Relaxed structures from a DFT study of Pb on Ge's site in GeSi (F-43m); ordered model, neutral

They can include metastable forms, forms that only their symmetry keeps from distorting, and reference structures, such as a clean host or a free molecule. Many lattices were held, and may come from another functional.

A supercell with the defect (31 Ge, 1 Pb and 32 Si atoms), relaxed in r2SCAN:
64
Lattice="0 11.1066 0 -11.1066 0 0 0 0 11.1066" pbc="T T T"
Ge -5.553 0 0
Pb 0.001 0.001 0
Ge -8.3 2.806 0.001
Ge -5.553 5.554 -0.001
Ge 0 5.554 0
Ge -2.805 8.302 0.001
Si -4.167 1.387 1.388
Si -6.927 4.18 1.389
Si -1.388 4.166 1.388
Si -9.72 6.94 1.388
Si -4.181 6.926 1.389
Si -6.941 9.719 1.388
Si -9.62 1.487 1.488
Si -1.488 9.619 1.488
Ge -8.301 0.002 2.805
Ge -2.805 0 2.805
Ge -11.105 2.806 2.805
Ge -5.552 2.778 2.777
Ge -8.329 5.555 2.777
Ge -2.777 5.553 2.777
Ge -5.554 8.33 2.777
Ge -0.001 8.301 2.805
Si -6.927 1.388 4.181
Si -1.388 1.387 4.167
Si -9.718 4.18 4.18
Si -4.165 4.164 4.165
Si -6.943 6.942 4.165
Si -1.389 6.926 4.181
Si -9.72 9.719 4.167
Si -4.181 9.717 4.181
Ge -5.553 0 5.553
Ge 0 0 5.553
Ge -8.329 2.778 5.554
Ge -2.777 2.778 5.552
Ge -5.553 5.554 5.553
Ge 0 5.554 5.553
Ge -8.329 8.33 5.552
Ge -2.777 8.33 5.554
Si -9.72 1.387 6.941
Si -4.181 1.388 6.927
Si -6.943 4.164 6.943
Si -1.389 4.18 6.927
Si -9.718 6.926 6.927
Si -4.165 6.942 6.943
Si -6.927 9.717 6.927
Si -1.388 9.719 6.941
Ge -8.3 0 8.3
Ge -2.805 0.002 8.301
Ge -5.554 2.778 8.329
Ge -0.001 2.806 8.3
Ge -8.329 5.553 8.329
Ge -2.777 5.555 8.329
Ge -11.104 8.302 8.301
Ge -5.552 8.33 8.329
Si -1.488 1.487 9.62
Si -9.62 9.619 9.62
Si -6.941 1.387 9.72
Si -9.72 4.166 9.72
Si -4.18 4.18 9.718
Si -6.927 6.926 9.718
Si -1.388 6.94 9.72
Si -4.167 9.719 9.72
Ge -2.805 2.806 11.105
Ge -8.3 8.302 11.105

A supercell with the defect (107 Ge, 1 Pb and 108 Si atoms), relaxed in r2SCAN:
216
Lattice="0 16.6599 0 -16.6599 0 0 0 0 16.6599" pbc="T T T"
Ge -11.102 0 0
Ge -5.557 0 0
Pb -0.001 -0.001 0.001
Ge -13.849 2.811 0
Ge -8.33 2.778 0
Ge -11.091 5.569 -0.001
Ge -5.569 5.57 0.001
Ge 0 5.558 0
Ge -13.882 8.33 0
Ge -8.33 8.33 0
Ge -2.778 8.33 0
Ge -11.09 11.091 0.001
Ge -5.569 11.091 -0.001
Ge 0 11.103 0
Ge -2.811 13.849 0.002
Ge -8.33 13.882 0
Si -9.717 1.389 1.39
Si -4.168 1.387 1.387
Si -12.471 4.189 1.389
Si -6.943 4.166 1.389
Si -1.387 4.168 1.387
Si -15.271 6.943 1.39
Si -9.711 6.948 1.391
Si -4.167 6.943 1.389
Si -12.493 9.716 1.389
Si -6.949 9.711 1.391
Si -1.39 9.716 1.39
Si -15.273 12.492 1.387
Si -9.717 12.493 1.389
Si -4.19 12.47 1.39
Si -12.492 15.273 1.387
Si -6.943 15.27 1.39
Si -15.168 1.491 1.491
Si -1.494 15.166 1.494
Ge -13.848 0.003 2.811
Ge -8.33 0 2.778
Ge -16.657 2.812 2.811
Ge -11.103 2.779 2.779
Ge -5.553 2.777 2.776
Ge -13.88 5.557 2.779
Ge -8.329 5.555 2.778
Ge -2.776 5.554 2.776
Ge -11.105 8.331 2.778
Ge -5.554 8.33 2.778
Ge 0 8.33 2.778
Ge -13.883 11.106 2.776
Ge -8.33 11.106 2.778
Ge -2.779 11.103 2.779
Ge -0.002 13.849 2.811
Ge -11.106 13.884 2.776
Ge -5.557 13.881 2.779
Ge -2.811 16.658 2.811
Si -12.47 1.389 4.191
Si -6.943 1.388 4.167
Si -1.387 1.387 4.168
Si -15.271 4.19 4.191
Si -9.717 4.167 4.167
Si -4.165 4.164 4.165
Si -12.493 6.943 4.167
Si -6.942 6.941 4.167
Si -1.389 6.943 4.167
Si -15.271 9.717 4.167
Si -9.719 9.718 4.167
Si -4.167 9.716 4.167
Si -12.496 12.495 4.165
Si -6.944 12.493 4.167
Si -1.39 12.47 4.19
Si -15.273 15.273 4.168
Si -9.717 15.271 4.167
Si -4.19 15.27 4.19
Ge -11.09 -0.001 5.569
Ge -5.569 0.001 5.569
Ge 0 0 5.557
Ge -13.88 2.779 5.557
Ge -8.329 2.779 5.554
Ge -2.776 2.777 5.553
Ge -11.106 5.554 5.554
Ge -5.553 5.553 5.553
Ge -0.001 5.57 5.569
Ge -13.881 8.331 5.554
Ge -8.33 8.33 5.553
Ge -2.778 8.33 5.554
Ge -11.106 11.107 5.553
Ge -5.554 11.106 5.554
Ge 0.001 11.091 5.569
Ge -13.883 13.884 5.553
Ge -8.33 13.882 5.554
Ge -2.779 13.881 5.557
Si -15.27 1.389 6.944
Si -9.711 1.39 6.949
Si -4.167 1.388 6.943
Si -12.493 4.167 6.944
Si -6.942 4.166 6.942
Si -1.389 4.166 6.943
Si -15.27 6.949 6.949
Si -9.718 6.942 6.942
Si -4.167 6.941 6.942
Si -12.494 9.718 6.942
Si -6.942 9.718 6.942
Si -1.391 9.711 6.949
Si -15.271 12.493 6.943
Si -9.719 12.493 6.942
Si -4.167 12.493 6.944
Si -12.493 15.271 6.943
Si -6.949 15.269 6.949
Si -1.39 15.27 6.943
Ge -13.882 0 8.33
Ge -8.33 0 8.33
Ge -2.778 0 8.33
Ge -11.105 2.779 8.33
Ge -5.554 2.779 8.329
Ge 0 2.778 8.33
Ge -13.881 5.555 8.33
Ge -8.33 5.554 8.33
Ge -2.778 5.555 8.329
Ge -11.106 8.33 8.33
Ge -5.553 8.33 8.33
Ge 0 8.33 8.33
Ge -13.881 11.106 8.329
Ge -8.33 11.107 8.33
Ge -2.778 11.106 8.33
Ge -11.105 13.882 8.329
Ge -5.554 13.882 8.33
Ge 0 13.882 8.33
Si -12.493 1.389 9.717
Si -6.949 1.39 9.711
Si -1.39 1.389 9.717
Si -15.271 4.167 9.717
Si -9.719 4.166 9.719
Si -4.167 4.167 9.717
Si -12.494 6.941 9.719
Si -6.942 6.942 9.718
Si -1.391 6.948 9.711
Si -15.27 9.711 9.711
Si -9.718 9.718 9.718
Si -4.167 9.718 9.719
Si -12.493 12.493 9.717
Si -6.942 12.493 9.719
Si -1.389 12.493 9.717
Si -15.271 15.27 9.717
Si -9.711 15.269 9.711
Si -4.167 15.271 9.717
Ge -11.091 0.001 11.091
Ge -5.569 0 11.09
Ge 0 0 11.102
Ge -13.883 2.777 11.105
Ge -8.33 2.779 11.105
Ge -2.779 2.779 11.103
Ge -11.106 5.554 11.106
Ge -5.554 5.554 11.106
Ge 0.001 5.569 11.091
Ge -13.881 8.33 11.105
Ge -8.33 8.33 11.106
Ge -2.778 8.331 11.105
Ge -11.106 11.106 11.106
Ge -5.553 11.107 11.106
Ge -0.001 11.091 11.09
Ge -13.88 13.881 11.103
Ge -8.329 13.882 11.105
Ge -2.776 13.884 11.106
Si -15.273 1.387 12.492
Si -9.717 1.389 12.493
Si -4.191 1.389 12.47
Si -12.495 4.164 12.495
Si -6.944 4.167 12.493
Si -1.389 4.189 12.471
Si -15.271 6.943 12.493
Si -9.719 6.941 12.494
Si -4.167 6.943 12.493
Si -12.493 9.716 12.493
Si -6.942 9.718 12.494
Si -1.389 9.716 12.493
Si -15.271 12.469 12.47
Si -9.717 12.493 12.493
Si -4.165 12.495 12.496
Si -12.471 15.271 12.471
Si -6.943 15.271 12.493
Si -1.387 15.273 12.492
Ge -13.849 0 13.849
Ge -2.811 0.003 13.848
Ge 0 2.811 13.849
Ge -16.657 13.849 13.848
Ge -8.33 0 13.882
Ge -11.105 2.777 13.883
Ge -5.557 2.779 13.881
Ge -13.883 5.554 13.883
Ge -8.33 5.555 13.881
Ge -2.779 5.557 13.88
Ge -11.105 8.33 13.881
Ge -5.554 8.331 13.881
Ge 0 8.33 13.882
Ge -13.88 11.103 13.88
Ge -8.329 11.106 13.881
Ge -2.776 11.106 13.883
Ge -11.103 13.881 13.88
Ge -5.553 13.884 13.883
Si -1.491 1.492 15.168
Si -15.168 15.169 15.168
Si -12.492 1.387 15.273
Si -6.944 1.389 15.271
Si -15.273 4.168 15.273
Si -9.717 4.167 15.271
Si -4.191 4.19 15.271
Si -12.493 6.943 15.271
Si -6.949 6.949 15.27
Si -1.39 6.943 15.271
Si -15.271 9.716 15.271
Si -9.711 9.711 15.27
Si -4.167 9.717 15.271
Si -12.47 12.469 15.271
Si -6.943 12.493 15.271
Si -1.387 12.492 15.273
Si -9.717 15.27 15.271
Si -4.168 15.273 15.273
Ge -2.811 2.812 16.657
Ge -13.848 13.849 16.657

A supercell with the defect (31 Ge, 1 Pb and 32 Si atoms), relaxed in HSE06 with r2SCAN's correction to the forces for the k-mesh:
64
Lattice="0 11.0927 0 -11.0927 0 0 0 0 11.0927" pbc="T T T"
Ge -5.546 0.001 -0.001
Pb 0.001 0.001 -0.001
Ge -8.29 2.803 0
Ge -5.546 5.547 -0.001
Ge 0.001 5.547 -0.001
Ge -2.801 8.292 0
Si -4.162 1.385 1.386
Si -6.919 4.174 1.388
Si -1.386 4.16 1.386
Si -9.708 6.931 1.386
Si -4.175 6.917 1.388
Si -6.932 9.706 1.386
Si -9.61 1.483 1.484
Si -1.485 9.609 1.485
Ge -8.29 0.002 2.801
Ge -2.801 0 2.801
Ge -11.091 2.803 2.801
Ge -5.545 2.774 2.773
Ge -8.319 5.548 2.773
Ge -2.773 5.546 2.773
Ge -5.547 8.32 2.773
Ge 0 8.292 2.801
Si -6.919 1.386 4.175
Si -1.386 1.385 4.162
Si -9.706 4.174 4.175
Si -4.16 4.158 4.16
Si -6.934 6.933 4.16
Si -1.388 6.917 4.175
Si -9.708 9.706 4.162
Si -4.175 9.705 4.175
Ge -5.546 0.001 5.546
Ge 0.001 0.001 5.546
Ge -8.318 2.774 5.547
Ge -2.773 2.774 5.545
Ge -5.546 5.547 5.546
Ge 0.001 5.547 5.546
Ge -8.319 8.32 5.545
Ge -2.773 8.32 5.547
Si -9.708 1.385 6.932
Si -4.175 1.386 6.919
Si -6.934 4.158 6.935
Si -1.388 4.174 6.919
Si -9.706 6.917 6.919
Si -4.16 6.933 6.934
Si -6.919 9.704 6.919
Si -1.386 9.706 6.933
Ge -8.29 0 8.29
Ge -2.801 0.002 8.29
Ge -5.547 2.774 8.318
Ge 0 2.803 8.29
Ge -8.318 5.546 8.319
Ge -2.773 5.548 8.319
Ge -11.091 8.292 8.29
Ge -5.544 8.32 8.319
Si -1.484 1.483 9.61
Si -9.61 9.609 9.61
Si -6.932 1.385 9.708
Si -9.708 4.16 9.708
Si -4.175 4.174 9.706
Si -6.919 6.918 9.706
Si -1.386 6.931 9.708
Si -4.162 9.706 9.708
Ge -2.801 2.803 11.091
Ge -8.29 8.292 11.091

A supercell with the defect (31 Ge, 1 Pb and 32 Si atoms), relaxed in PBEsol with r2SCAN's correction to the forces for the k-mesh:
64
Lattice="0 11.1205 0 -11.1205 0 0 0 0 11.1205" pbc="T T T"
Ge -5.56 0 -0.001
Pb 0 0.001 0
Ge -8.311 2.81 -0.001
Ge -2.809 2.81 -0.001
Ge -5.559 5.561 0
Ge 0.001 5.561 -0.001
Ge -8.311 8.312 -0.001
Ge -2.808 8.312 0
Si -4.172 1.389 1.389
Si -6.936 4.185 1.391
Si -1.39 4.171 1.39
Si -9.732 6.949 1.389
Si -4.186 6.935 1.392
Si -6.95 9.731 1.39
Si -9.633 1.488 1.488
Si -1.489 9.632 1.489
Ge -8.311 0.001 2.809
Ge -2.809 0.001 2.809
Ge -5.559 2.781 2.78
Ge 0.001 2.81 2.809
Ge -8.34 5.562 2.78
Ge -2.78 5.56 2.78
Ge -5.56 8.341 2.78
Ge 0 8.312 2.808
Si -6.936 1.39 4.186
Si -1.389 1.389 4.172
Si -9.73 4.185 4.186
Si -4.17 4.169 4.17
Si -1.392 6.935 4.186
Si -6.952 6.95 4.17
Si -9.732 9.731 4.172
Si -4.185 9.729 4.185
Ge -5.559 0 5.559
Ge 0 0 5.56
Ge -8.34 2.781 5.561
Ge -2.78 2.781 5.559
Ge -5.56 5.561 5.56
Ge 0 5.561 5.559
Ge -8.339 8.341 5.559
Ge -2.78 8.341 5.561
Si -9.732 1.389 6.949
Si -4.186 1.39 6.936
Si -1.391 4.185 6.936
Si -9.73 6.935 6.936
Si -6.936 9.729 6.936
Si -1.39 9.731 6.95
Si -6.952 4.169 6.952
Si -4.17 6.95 6.951
Ge -8.311 0.001 8.311
Ge -2.809 0.001 8.311
Ge -5.561 2.781 8.34
Ge 0.001 2.81 8.311
Ge -8.339 5.56 8.34
Ge -2.78 5.562 8.339
Ge -11.119 8.312 8.311
Ge -5.559 8.341 8.339
Si -1.488 1.488 9.633
Si -9.633 9.633 9.633
Si -6.95 1.389 9.732
Si -9.732 4.171 9.732
Si -4.186 4.185 9.73
Si -6.936 6.935 9.73
Si -1.39 6.949 9.732
Si -4.172 9.731 9.732
